Tetragonal MnFe2Ru from first principles

MnFe2Ru was modelled from CrFe2Rh (I4/mmm) by replacing Cr by Mn, then replacing Rh by Ru.

Quantum ESPRESSO relaxed the cell in PBEsol, with GBRV 1.5 ultrasoft PBEsol pseudopotentials, cutoffs of 45 Ry for the orbitals and 360 Ry for the density, and Gaussian smearing of 0.1 eV. That geometry also served for the hybrid HSE06 (our DFT code). A copy was also relaxed with the machine-learned potential MACE-MPA-0.

Computing times, on virtual CPUs of a shared AMD EPYC server
Method | k-points | One run
PBEsol (Quantum ESPRESSO) | 14×14×14 | not given
r2SCAN (our DFT code) | 14×14×14 | 29 s on 1 CPU
OFR2 (VASP) | 14×14×14 | not given
r2SCAN (Quantum ESPRESSO) | 14×14×14 | not given
HSE06 (our DFT code) | 11×11×11 | 37 s on 6 CPUs
HSEsol (our DFT code) | 11×11×11 | 40 s on 6 CPUs
RPA@r2SCAN (VASP) | n/a | not given
MACE-MPA-0 | n/a | under 1 s on 1 CPU
One run is the wall time to compute the 4-atom cell from scratch, at fixed geometry with those k-points, plus any analysis of its bands, orbitals and charges, which differs between methods. The RPA's time for a cell covers about twenty starts of its program, on the primitive cell and several k-meshes, which count as one run.

The properties listed below are for a state with no moment on Fe or Mn. The formation energy's elemental references include antiferromagnetic fcc Mn. HSE06 tends to make a metal's bands too wide and its moments too large, so a GGA is often nearer to measurement. The density of states is a broadened average over interpolated bands, and can be 20% or more from the value at the Fermi level itself. The k-mesh alone can make changes of about 3% in the density of states, so its trend here is hardly resolved. A review of the runs doubts the formation energy from RPA@r2SCAN (VASP), as a missing or small moment may come from starting with too little spin, or none.

The crystal is tetragonal (I4/mmm). Its primitive cell in extended XYZ format, in Å:
4
Lattice="-1.7595 1.7595 3.5232 1.7595 -1.7595 3.5232 1.7595 1.7595 -3.5232" pbc="T T T"
Mn 0 0 0
Fe 0 1.76 1.762
Fe 1.76 0 1.762
Ru 0 0 3.523

Property | PBEsol | HSE06 | MACE-MPA-0
Formation energy (eV/atom) | 0.090 | n/a | 0.063
Volume per atom (Å³) | 10.91 | n/a | 11.86
Bulk modulus (GPa) | n/a | n/a | 146
Density of states at E_F (states/eV per atom) | 1.50 | 0.91 | n/a

It has no band gap in PBEsol, and the states at the Fermi level are mainly Fe d and Mn d. It has none in HSE06 or HSEsol either. r2SCAN in our DFT code disagrees on the bulk modulus, giving 316 GPa. OptPBE-vdW in the program VASP disagrees on the bulk modulus, giving 280 GPa.

At 0 K, PBEsol in our DFT code finds no imaginary vibration at the zone centre. In PBEsol it is unstable against its elements. The RPA's numerical error is about 5 meV per atom in a crystal with a clear gap and 15 in one without, or at times three times that, so it doesn't resolve smaller differences. Its formation energies count from magnetic elements whose own energies can be 0.1 to 0.2 eV per atom off. In RPA@r2SCAN (VASP), at the PBEsol geometry and so with some strain energy, this crystal's formation energy from the elements is 0.169 eV/atom.